Relaxed structures: Ti2VGe6

Films of Ti2VGe6 with (001) faces were cut to different thicknesses. Each has the bulk's composition, and bare surfaces. Indices refer to the conventional cell of the ordered crystal (C222). On the hexagonal axes of the simpler crystal in which Ti and V aren't told apart, (001) is of the type {0001}. The in-plane lattice was held at the bulk's, and all atoms relaxed.

Ti2VGe6 (C222), relaxed in PBEsol:
{"group": "C222", "cell": {"a": 4.829, "b": 8.386, "c": 6.679}, "sites": [["Ge", "4g", 0, 0.3316, 0], ["Ge", "8l", 0.2486, 0.4184, 0.3299], ["Ti", "4k", 0.25, 0.25, 0.6655], ["V", "2a", 0, 0, 0]]}

The (001) surface of Ti2VGe6 (C222), 6.7 Å film, relaxed in r2SCAN:
9
Lattice="4.874 0.002 0 -2.4255 4.2124 0 0 0 17.4689" pbc="T T F"
Ge 0.051 1.315 6.446
Ge 2.398 2.899 6.446
Ti 2.437 0.001 6.576
V 0 0 8.734
Ge 2.47 1.422 8.734
Ge -0.022 2.792 8.734
Ti 1.224 2.107 10.893
Ge 3.711 0.618 11.023
Ge -1.263 3.596 11.023

The (001) surface of Ti2VGe6 (C222), 6.7 Å film, relaxed in PBEsol:
9
Lattice="4.8386 0 0 -2.4095 4.1846 0 0 0 17.4689" pbc="T T F"
Ge 0.034 1.324 6.462
Ge 2.396 2.86 6.462
Ti 2.419 0 6.576
V 0 0 8.734
Ge 2.439 1.404 8.734
Ge -0.01 2.78 8.734
Ti 1.215 2.092 10.893
Ge 3.676 0.636 11.007
Ge -1.247 3.549 11.007

The (001) surface of Ti2VGe6 (C222), 13.4 Å film, relaxed in r2SCAN:
18
Lattice="4.874 0.002 0 -2.4255 4.2124 0 0 0 24.1483" pbc="T T F"
Ge 0.036 1.291 6.444
Ge 2.413 2.923 6.444
Ti 2.437 0.001 6.526
Ge 2.447 1.427 8.68
Ge 0.001 2.787 8.68
V 0 0 8.787
Ge 3.655 0.72 10.941
Ti 1.224 2.107 10.939
Ge -1.206 3.494 10.941
Ti 2.437 0.001 13.209
Ge -0.009 1.415 13.207
Ge 2.457 2.799 13.207
V 0 0 15.361
Ge 2.463 1.4 15.468
Ge -0.014 2.814 15.468
Ti 1.224 2.107 17.623
Ge 3.74 0.619 17.704
Ge -1.291 3.595 17.704

The (001) surface of Ti2VGe6 (C222), 13.4 Å film, relaxed in PBEsol:
18
Lattice="4.8386 0 0 -2.4095 4.1846 0 0 0 24.1483" pbc="T T F"
Ti 2.419 0 6.539
Ge 0.027 1.301 6.471
Ge 2.402 2.884 6.471
Ge 2.423 1.408 8.698
Ge 0.006 2.777 8.698
V 0 0 8.792
Ge 3.629 0.708 10.946
Ti 1.215 2.092 10.947
Ge -1.2 3.476 10.946
Ti 2.419 0 13.201
Ge -0.005 1.402 13.202
Ge 2.434 2.783 13.202
V 0 0 15.356
Ge 2.434 1.389 15.45
Ge -0.005 2.796 15.45
Ti 1.215 2.092 17.609
Ge 3.7 0.63 17.678
Ge -1.271 3.554 17.678

The (001) surface of Ti2VGe6 (C222), 20.0 Å film, relaxed in r2SCAN:
27
Lattice="4.874 0.002 0 -2.4255 4.2124 0 0 0 30.8276" pbc="T T F"
Ge 0.035 1.293 6.432
Ge 2.414 2.921 6.432
Ti 2.437 0.001 6.517
Ge 2.445 1.43 8.67
Ge 0.004 2.784 8.67
V 0 0 8.772
Ge 3.652 0.722 10.924
Ti 1.224 2.107 10.93
Ge -1.203 3.493 10.924
Ti 2.437 0.001 13.175
Ge -0.019 1.402 13.2
Ge 2.467 2.812 13.2
V 0 0 15.414
Ge 2.432 1.4 15.414
Ge 0.017 2.814 15.414
Ge 3.671 0.722 17.627
Ge -1.222 3.492 17.627
Ti 1.224 2.107 17.653
Ti 2.437 0.001 19.897
Ge -0.009 1.418 19.903
Ge 2.457 2.796 19.903
V 0 0 22.055
Ge 2.464 1.397 22.158
Ge -0.015 2.818 22.158
Ti 1.224 2.107 24.31
Ge 3.738 0.621 24.396
Ge -1.289 3.593 24.396

The (001) surface of Ti2VGe6 (C222), 20.0 Å film, relaxed in PBEsol:
27
Lattice="4.8386 0 0 -2.4095 4.1846 0 0 0 30.8276" pbc="T T F"
Ti 2.419 0 6.543
Ge 0.026 1.302 6.472
Ge 2.403 2.882 6.472
Ge 2.421 1.41 8.7
Ge 0.008 2.775 8.7
V 0 0 8.792
Ge 3.627 0.71 10.944
Ti 1.215 2.092 10.949
Ge -1.198 3.475 10.944
Ti 2.419 0 13.182
Ge -0.013 1.392 13.207
Ge 2.442 2.793 13.207
V 0 0 15.414
Ge 2.412 1.389 15.414
Ge 0.018 2.796 15.414
Ge 3.641 0.709 17.62
Ti 1.215 2.092 17.645
Ge -1.212 3.475 17.62
Ti 2.419 0 19.878
Ge -0.005 1.404 19.884
Ge 2.435 2.78 19.884
V 0 0 22.035
Ge 2.435 1.386 22.127
Ge -0.006 2.798 22.127
Ti 1.215 2.092 24.285
Ge 3.699 0.631 24.356
Ge -1.27 3.553 24.356
